Crystal record: Co3Ru2PtSi3 (Amm2)

Co3Ru2PtSi3 was built from PdNiSi (P-62m) by replacing Ni by Ru, then replacing 33.3% of the Ru by Pt in an ordered pattern, then replacing Pd by Co.

How was it computed?
VASP relaxed the cell in PBEsol, with PBE PAW potentials (Si, Co, Ru_pv, Pt), a 450 eV cutoff, Gaussian smearing of 0.1 eV. A copy was also relaxed with the machine-learned potential PET-OMat-S.

Computing times, on virtual CPUs of a shared server
Method | k-points | One run
PBEsol (VASP) | 6×6×8 | 4 min on 2 CPUs
PET-OMat-S | n/a | under 1 s on 1 CPU
One run is the wall time to compute the 9-atom cell from scratch, at fixed geometry with those k-points, plus any analysis of its bands, orbitals and charges, which differs between methods.

A machine-learned potential finds that this structure, once disturbed, distorts and gains at least 67 meV per atom. The density of states is a broadened average over interpolated bands, and can be 20% or more from the value at the Fermi level itself. Bulk Co3Ru2PtSi3 was computed with parallel spins. At its relaxed geometry under PBEsol, the lower of two antiparallel starts ends about 35 meV per magnetic atom higher, and no other order was tried.

Where are the atoms?
The crystal is orthorhombic, Amm2 (No. 38), with a = 3.462 Å, b = 10.520 Å, c = 6.290 Å. Its sites are Si 4d (0, 0.1674, 0.493), 2b (1/2, 0, 0.006); Pt 2a (0, 0, 0.734); Ru 4d (0, 0.1320, 0.135); Co 2b (1/2, 0, 0.392), 4e (1/2, 0.2967, 0.306).

What does the calculation predict?
Formation energy (eV/atom): PBEsol gives −0.297, PET-OMat-S gives −0.276
Spin moment per atom (μB): PBEsol gives 0.46
Volume per atom (Å³): PBEsol gives 12.73, PET-OMat-S gives 13.17
Density of states at E_F (states/eV per atom): PBEsol gives 1.01

It has no band gap in PBEsol, and the states at the Fermi level are mainly Co d and Ru d.

What is known of its stability?
At 0 K, PET-OMat-S finds it unstable, with imaginary vibration at the zone centre (down to 62i cm⁻¹).